Magnetic moments of Lu3Sm2Fe19B6 (P6/mmm)

The starting structure is that of Lu5Ni19B6 (P6/mmm), with the Lu on one of its sites replaced by Sm, and Ni replaced by Fe.

VASP relaxed the atoms and the lattice in PBE, with PBE PAW potentials (B, Fe_pv, Sm_3, Lu_3), a 520 eV cutoff, Gaussian smearing of 0.1 eV and 6×6×2 k-points along the computed cell's own vectors. The spins are collinear and spin–orbit coupling is left out, so no moment has an orbital part. An atom's moment is the part within a sphere round it, so the atoms' moments needn't add up to the cell's. In a test, such moments on V to Ni lay typically 0.2 to 0.4 μB from measured ordered moments.

Computing times, on virtual CPUs of a shared Intel Xeon server
Method | k-points | Work | Runs | Total CPU time
PBE (VASP) | 6×6×2 | 1 cell of 30 atoms, relaxed | 3 | 5.7 h
A total includes any relaxation, mostly from another method's geometry, and further runs for band edges, spin states, other properties or references, whose cells and meshes can differ.

The 4f electrons of Sm are frozen in the core, as in Sm³⁺, so no computed moment includes theirs. By Hund's rules the free ion has 0.71 μB, from spin and orbit together, and a crystal's field can lower that. The PBE formation energy is against the pure elements, each relaxed by the same method, and has no fitted corrections. In a test on known compounds, such values lay typically 0.05 eV per atom from measured enthalpies, and over 0.18 in one case of ten. It doesn't show whether the crystal is stable against other compounds.

The crystal is hexagonal (P6/mmm). Its 30-atom cell in fractional coordinates:
a, b, c = 5.042, 5.042, 17.085 Å; α, β, γ = 90°, 90°, 120°
B 0.6667 0.3333 0.9118
B 0.3333 0.6667 0.9118
B 0.3333 0.6667 0.0882
B 0.6667 0.3333 0.0882
B 0.3333 0.6667 0.5
B 0.6667 0.3333 0.5
Fe 0.5 0 0
Fe 0.5 0.5 0
Fe 0.6667 0.3333 0.294
Fe 0.3333 0.6667 0.294
Fe 0.3333 0.6667 0.706
Fe 0.6667 0.3333 0.706
Fe 0 0.5 0.1752
Fe 0.5 0 0.1752
Fe 0.5 0.5 0.1752
Fe 0 0.5 0.8248
Fe 0.5 0 0.8248
Fe 0.5 0.5 0.8248
Fe 0 0.5 0.4131
Fe 0.5 0 0.4131
Fe 0.5 0.5 0.4131
Fe 0 0.5 0.5869
Fe 0.5 0 0.5869
Fe 0.5 0.5 0.5869
Fe 0 0.5 0
Sm 0 0 0.7053
Sm 0 0 0.2947
Lu 0 0 0.909
Lu 0 0 0.091
Lu 0 0 0.5

Spin moments in μB, without the 4f electrons of Sm, in the same order of atoms:
PBE: −0.10 −0.10 −0.10 −0.10 −0.12 −0.12 1.38 1.38 2.48 2.48 2.48 2.48 1.86 1.86 1.86 1.86 1.86 1.86 1.90 1.90 1.90 1.90 1.90 1.90 1.38 −0.23 −0.23 −0.29 −0.29 −0.31

Property | Method and value
Net spin moment of the 30-atom cell, without the 4f electrons of Sm | PBE gives 33.59 μB
Formation energy | PBE gives −0.267 eV/atom
Volume | PBE gives 12.54 Å³ per atom

In PBE the state given has parallel spins, and no gap or one of under 0.1 eV. Its spins started with sizes of 3 μB on Fe. The crystal was relaxed from a start with parallel spins. No other order was tried, so the true one is left open. The relaxation kept the symmetry of the atoms and their starting spins. Any distortions of under 0.02 Å were then averaged out.